Crystal record: CsNaC2 (Pmmn)

This crystal was modelled from RbNaC2 (Pmmn) by replacing Rb by Cs.

HSE06: hybrid DFT (our DFT code), gave the structure
G0W0@HSE06: many-body GW (VASP), at the HSE06 geometry
r2SCAN: meta-GGA DFT (our DFT code), relaxed for itself

Computing times, on virtual CPUs of a shared AMD EPYC server
Method | k-points | One run
HSE06 (our DFT code) | 6×5×4 | 72 s on 2 CPUs
r2SCAN (our DFT code) | 6×5×4 | 37 s on 1 CPU
r2SCAN+D3(BJ) (our DFT code) | 6×5×4 | 18 s on 1 CPU
DD-RSH-CAM (VASP) | 3×3×2 | not given
G0W0@HSE06 (VASP) | 3×3×2 | not given
evGW0@r2SCAN (VASP) | 3×3×2 | not given
G0W0+BSE (VASP) | 7×6×4 | not given
One run is the wall time to compute the 8-atom cell from scratch, at fixed geometry with those k-points, plus any analysis of its bands, orbitals and charges, which differs between methods. One run of DD-RSH-CAM (VASP) leaves out the run for its permittivity. The time of a method with +BSE in its name includes its semilocal bands and screening, but not the run whose gap it borrows.

The G0W0@HSE06 gap is rough, as its basis and k-mesh aren't fully converged. The formation energy's elemental references include diamond-cubic C.

The crystal is orthorhombic (Pmmn). Its primitive cell in extended XYZ format, in Å:
8
Lattice="4.5846 0 0 0 5.5486 0 0 0 7.4347" pbc="T T T"
C 0 4.921 5.11
C 2.292 3.402 2.325
C 0 0.627 5.11
C 2.292 2.147 2.325
Na 0 2.774 3.614
Na 2.292 0 3.821
Cs 0 0 1.096
Cs 2.292 2.774 6.339

At 0 K, HSE06 finds no imaginary vibration at the zone centre. In HSE06 it is unstable against its elements.

Method | Band gap (eV) | Formation energy (eV/atom) | Volume per atom (Å³) | Harmonic-mean electron mass (m_e)
HSE06 | 4.71 | 0.214 | 23.64 | n/a
G0W0@HSE06 | 5.87 | n/a | n/a | n/a
r2SCAN | 3.80 | 0.062 | 23.44 | 1.006

In HSE06 the gap is indirect. The self-consistent evGW0@r2SCAN in the program VASP gives a band gap of 5.83 eV. Local-orbital BLYP+D3 in the program SIESTA disagrees on the formation energy, giving −0.126 eV/atom. LDA+SOC in our DFT code disagrees on the volume per atom, giving 21.33 Å³. SCAN+rVV10 in the program VASP has no result, as its relaxation didn't settle in 14 steps. Excitons were added by the Bethe-Salpeter equation (G0W0+BSE, in VASP), on PBEsol bands moved rigidly to the gap of G0W0@HSE06. In tests, such excitons' binding energies lay up to 35% above those of published calculations. The ions are held still. In a polar crystal their screening weakens the real binding, at times severalfold if it is well under 1 eV. The equation's k-mesh and limited bands can put its refractive index 5% off, or 10% near the absorption edge. Too narrow a borrowed gap puts the excitons too low by as much, and an index too high. In G0W0+BSE, the lowest direct exciton's binding energy is 1.38 eV, the lowest bright exciton's energy is 5.33 eV and the mean refractive index at 589 nm is 1.78. The binding energy counts from the smallest direct gap, and that exciton is dark or weak.